Relaxed structures: HfZr2GeO8

Hydrostatic pressure was applied to HfZr2GeO8. The atoms and the lattice relaxed at each pressure.

HfZr2GeO8 (P-4m2), at 4 GPa, relaxed in PBEsol (VASP):
{"group": "P-4m2", "cell": {"a": 3.494, "c": 10.394}, "sites": [["Ge", "1c", 0.5, 0.5, 0.5], ["Hf", "1b", 0.5, 0.5, 0], ["O", "2g", 0, 0.5, 0.1518], ["O", "2g", 0, 0.5, 0.4148], ["O", "2g", 0, 0.5, 0.653], ["O", "2g", 0, 0.5, 0.9028], ["Zr", "2e", 0, 0, 0.2506]]}

HfZr2GeO8 (P-4m2), at 8 GPa, relaxed in PBEsol (VASP):
{"group": "P-4m2", "cell": {"a": 3.477, "c": 10.3}, "sites": [["Ge", "1c", 0.5, 0.5, 0.5], ["Hf", "1b", 0.5, 0.5, 0], ["O", "2g", 0, 0.5, 0.1505], ["O", "2g", 0, 0.5, 0.4137], ["O", "2g", 0, 0.5, 0.6512], ["O", "2g", 0, 0.5, 0.9012], ["Zr", "2e", 0, 0, 0.2509]]}

HfZr2GeO8 (P-4m2), at 12 GPa, relaxed in PBEsol (VASP):
{"group": "P-4m2", "cell": {"a": 3.461, "c": 10.218}, "sites": [["Ge", "1c", 0.5, 0.5, 0.5], ["Hf", "1b", 0.5, 0.5, 0], ["O", "2g", 0, 0.5, 0.1493], ["O", "2g", 0, 0.5, 0.4128], ["O", "2g", 0, 0.5, 0.6496], ["O", "2g", 0, 0.5, 0.8998], ["Zr", "2e", 0, 0, 0.2512]]}

HfZr2GeO8 (P-4m2), at 16 GPa, relaxed in PBEsol (VASP):
{"group": "P-4m2", "cell": {"a": 3.446, "c": 10.146}, "sites": [["Ge", "1c", 0.5, 0.5, 0.5], ["Hf", "1b", 0.5, 0.5, 0], ["O", "2g", 0, 0.5, 0.1483], ["O", "2g", 0, 0.5, 0.4119], ["O", "2g", 0, 0.5, 0.6482], ["O", "2g", 0, 0.5, 0.8986], ["Zr", "2e", 0, 0, 0.2514]]}
